Relaxed structures: Zn5S4Se

In Zn5S4Se, one Zn atom in 20 (site 4 of 5) was replaced by Ga or In. All runs used one cell of 40 atoms, in which the atoms and the lattice relaxed.

Zn5S4Se (R3m), relaxed in revTPSS (VASP):
{"group": "R3m", "cell": {"a": 3.828, "c": 46.96}, "sites": [["S", "3a", 0, 0, 0.0838], ["S", "3a", 0, 0, 0.215], ["S", "3a", 0, 0, 0.4827], ["S", "3a", 0, 0, 0.6848], ["Se", "3a", 0, 0, 0.9505], ["Zn", "3a", 0, 0, 0.0022], ["Zn", "3a", 0, 0, 0.1334], ["Zn", "3a", 0, 0, 0.2643], ["Zn", "3a", 0, 0, 0.5323], ["Zn", "3a", 0, 0, 0.7344]]}

Ga substituting for Zn (site 4 of 5) in Zn5S4Se (R3m), 1 in 20, spin-polarized, relaxed in PBEsol (VASP):
{"group": "R3m", "cell": {"a": 7.669, "c": 47.315}, "sites": [["Ga", "3a", 0, 0, 0.2641], ["S", "3a", 0, 0, 0.084], ["S", "3a", 0, 0, 0.2127], ["S", "3a", 0, 0, 0.4827], ["S", "3a", 0, 0, 0.6862], ["S", "9b", 0.0002, 0.5001, 0.685], ["S", "9b", 0.0012, 0.5006, 0.4822], ["S", "9b", 0.0013, 0.5007, 0.0839], ["S", "9b", 0.1668, 0.3336, 0.5482], ["Se", "3a", 0, 0, 0.9507], ["Se", "9b", 0.171, 0.342, 0.2847], ["Zn", "3a", 0, 0, 0.0027], ["Zn", "3a", 0, 0, 0.1334], ["Zn", "3a", 0, 0, 0.532], ["Zn", "3a", 0, 0, 0.7354], ["Zn", "9b", 0.0007, 0.5003, 0.7345], ["Zn", "9b", 0.001, 0.5005, 0.133], ["Zn", "9b", 0.0029, 0.5014, 0.5313], ["Zn", "9b", 0.1677, 0.3354, 0.3368], ["Zn", "9b", 0.1682, 0.3364, 0.5969]]}

In substituting for Zn (site 4 of 5) in Zn5S4Se (R3m), 1 in 20, spin-polarized, relaxed in PBEsol (VASP):
{"group": "R3m", "cell": {"a": 7.688, "c": 47.575}, "sites": [["In", "3a", 0, 0, 0.2627], ["S", "3a", 0, 0, 0.0843], ["S", "3a", 0, 0, 0.2084], ["S", "3a", 0, 0, 0.4828], ["S", "3a", 0, 0, 0.6873], ["S", "9b", 0.0011, 0.5006, 0.6853], ["S", "9b", 0.0024, 0.5012, 0.0839], ["S", "9b", 0.0033, 0.5017, 0.4816], ["S", "9b", 0.1669, 0.3338, 0.5482], ["Se", "3a", 0, 0, 0.9506], ["Se", "9b", 0.1773, 0.3545, 0.2861], ["Zn", "3a", 0, 0, 0.0026], ["Zn", "3a", 0, 0, 0.1336], ["Zn", "3a", 0, 0, 0.5319], ["Zn", "3a", 0, 0, 0.7362], ["Zn", "9b", 0.0019, 0.5009, 0.7346], ["Zn", "9b", 0.0021, 0.501, 0.1327], ["Zn", "9b", 0.0075, 0.5037, 0.5304], ["Zn", "9b", 0.1682, 0.3364, 0.597], ["Zn", "9b", 0.1683, 0.3366, 0.3378]]}

In substituting for Zn (site 4 of 5) in Zn5S4Se (R3m), 1 in 20, spin-polarized, relaxed in revTPSS (VASP):
{"group": "R3m", "cell": {"a": 7.683, "c": 47.627}, "sites": [["In", "3a", 0, 0, 0.739], ["S", "3a", 0, 0, 0.3124], ["S", "3a", 0, 0, 0.517], ["S", "3a", 0, 0, 0.7939], ["S", "3a", 0, 0, 0.9152], ["S", "9b", 0.0002, 0.5001, 0.7847], ["S", "9b", 0.1676, 0.3353, 0.6479], ["S", "9b", 0.1683, 0.3366, 0.2496], ["S", "9b", 0.1694, 0.3387, 0.8519], ["Se", "3a", 0, 0, 0.0495], ["Se", "9b", 0.0176, 0.5088, 0.0469], ["Zn", "3a", 0, 0, 0.2636], ["Zn", "3a", 0, 0, 0.4679], ["Zn", "3a", 0, 0, 0.8655], ["Zn", "3a", 0, 0, 0.9978], ["Zn", "9b", 0.0009, 0.5004, 0.7358], ["Zn", "9b", 0.0034, 0.5017, 0.9954], ["Zn", "9b", 0.1682, 0.3363, 0.2009], ["Zn", "9b", 0.1685, 0.3369, 0.5987], ["Zn", "9b", 0.1719, 0.3438, 0.803]]}
